Computed properties of Mg3Y2Hf (P4/mmm)

This crystal was built from Mg3Y2Sc (P4/mmm) by replacing Sc by Hf.

r2SCAN: meta-GGA DFT (our DFT code), gave the structure
PBEsol: plane-wave DFT (our DFT code), relaxed for itself

Computing times, on virtual CPUs of a shared AMD EPYC server
Method | k-points | One run
r2SCAN (our DFT code) | 10×10×3 | 34 s on 1 CPU
PBEsol (our DFT code) | 10×10×3 | 20 s on 1 CPU
rSCAN (GPAW) | 10×10×3 | not given
mBEEF (VASP) | 10×10×3 | not given
HSE06 (our DFT code) | 8×8×3 | 30 s on 4 CPUs
HISS+SOC (our DFT code) | 8×8×3 | 1.7 min on 12 CPUs
One run is the wall time to compute the 6-atom cell from scratch, at fixed geometry with those k-points, plus any analysis of its bands, orbitals and charges, which differs between methods.

The plasma energy is the unscreened one, from the bands' slopes on the Fermi surface, which was sampled on a fine grid of its own, and not on the k-mesh. It is not the plasmon's energy, which is shifted by transitions between bands. Among metals that have been measured, Drude fits to optical data mostly come within 10% of such values for simple and noble metals. They are up to about 40% lower for transition metals and their compounds, and lower still for strongly correlated ones. The mean over directions is a root mean square. Spin-orbit coupling can matter with Hf: in tests on metals with 5d elements, it lowered the plasma energy by 5% typically and 17% at most. The resistivity is only the part that phonons cause in a perfect, ordered crystal, by the Boltzmann equation with harmonic phonons and no thermal expansion. In tests, half of 74 compounds measured 1.1 to 2 times r2SCAN's value, or 1.2 to 2.1 times PBEsol's, in part from their defects. A quarter measured more, carbides often several times as much, and a few about a third less than was computed. Spin-orbit coupling is left out, and can matter with Hf: in tests with Ta, W, Re, Ir and Pt, leaving it out put the resistivity 4 to 36% low. With a mean free path under about 3 nm a real metal's resistivity begins to saturate. That is left out, and may be why PBEsol puts titanium's and vanadium's about 25% high. Vanadium's is 60% high in r2SCAN, which makes its coupling too strong. The mean over directions is the inverse of the mean conductivity, and is near a polycrystal's value.

The crystal is tetragonal, P4/mmm (No. 123), with a = 3.633 Å, c = 11.505 Å. Its sites are Mg 1d (1/2, 1/2, 1/2), 2h (1/2, 1/2, 0.1444); Hf 1a (0, 0, 0); Y 2g (0, 0, 0.3180).

Property | r2SCAN | PBEsol
Formation energy (eV/atom) | 0.013 | 0.035
Volume per atom (Å³) | 25.30 | 24.41
Resistivity from phonons at 300 K (mean over directions), in μΩ cm | 77.5 | 92.0
Drude plasma energy (mean over directions), in eV | 2.28 | 2.49

It has no band gap in r2SCAN, and the states at the Fermi level are mainly Y d and Hf d. It has none in HSE06 or HISS+SOC either.

At 0 K, r2SCAN finds no imaginary vibration in a supercell of 192 atoms, though the machine-learned potential PET-OMAD-S finds a vibration that is very soft or unstable.